Relaxed structures: PdCd3

A uniaxial stress strained PdCd3 along [001]. Positive strain is tensile. The atoms and the rest of the lattice relaxed, so that the only stress is the imposed one.

PdCd3 (Pm-3m), -3% uniaxial strain along [001], relaxed in PBEsol:
{"group": "P4/mmm", "cell": {"a": 4.217, "c": 4.036}, "sites": [["Cd", "1c", 0.5, 0.5, 0], ["Cd", "2e", 0, 0.5, 0.5], ["Pd", "1a", 0, 0, 0]]}

PdCd3 (Pm-3m), -1.5% uniaxial strain along [001], relaxed in PBEsol:
{"group": "P4/mmm", "cell": {"a": 4.19, "c": 4.099}, "sites": [["Cd", "1c", 0.5, 0.5, 0], ["Cd", "2e", 0, 0.5, 0.5], ["Pd", "1a", 0, 0, 0]]}

PdCd3 (Pm-3m), +1.5% uniaxial strain along [001], relaxed in PBEsol:
{"group": "P4/mmm", "cell": {"a": 4.133, "c": 4.223}, "sites": [["Cd", "1c", 0.5, 0.5, 0], ["Cd", "2e", 0, 0.5, 0.5], ["Pd", "1a", 0, 0, 0]]}

PdCd3 (Pm-3m), +3% uniaxial strain along [001], relaxed in PBEsol:
{"group": "P4/mmm", "cell": {"a": 4.109, "c": 4.286}, "sites": [["Cd", "1c", 0.5, 0.5, 0], ["Cd", "2e", 0, 0.5, 0.5], ["Pd", "1a", 0, 0, 0]]}

PdCd3 (Pm-3m), +3% uniaxial strain along [001], other dimensions held, relaxed in PBEsol:
{"group": "P4/mmm", "cell": {"a": 4.161, "c": 4.286}, "sites": [["Cd", "1c", 0.5, 0.5, 0], ["Cd", "2e", 0, 0.5, 0.5], ["Pd", "1a", 0, 0, 0]]}
